Relaxed structures: GeO2

In GeO2, one Ge atom in 8 was replaced by Ga, In or Bi. All runs used one cell of 24 atoms, in which the atoms and the lattice relaxed.

Ga substituting for Ge in GeO2 (P42/mnm), 1 in 8, relaxed in PBEsol (VASP):
{"group": "Immm", "cell": {"a": 6.264, "b": 6.309, "c": 11.588}, "sites": [["Ga", "2d", 0, 0.5, 0], ["Ge", "2b", 0, 0.5, 0.5], ["Ge", "4i", 0, 0, 0.123], ["Ge", "4i", 0, 0, 0.3734], ["Ge", "4j", 0, 0.5, 0.249], ["O", "4g", 0, 0.1908, 0], ["O", "4h", 0, 0.1931, 0.5], ["O", "8l", 0, 0.1943, 0.2481], ["O", "8m", 0.1926, 0.5, 0.3753], ["O", "8m", 0.1992, 0.5, 0.1297]]}

Bi substituting for Ge in GeO2 (P42/mnm), 1 in 8, spin-polarized, relaxed in PBEsol (VASP):
{"group": "Immm", "cell": {"a": 6.363, "b": 6.456, "c": 11.876}, "sites": [["Bi", "2d", 0, 0.5, 0], ["Ge", "2b", 0, 0.5, 0.5], ["Ge", "4i", 0, 0, 0.1281], ["Ge", "4i", 0, 0, 0.371], ["Ge", "4j", 0, 0.5, 0.2574], ["O", "4g", 0, 0.1742, 0], ["O", "4h", 0, 0.1881, 0.5], ["O", "8l", 0, 0.1943, 0.2475], ["O", "8m", 0.1914, 0.5, 0.378], ["O", "8m", 0.206, 0.5, 0.1432]]}
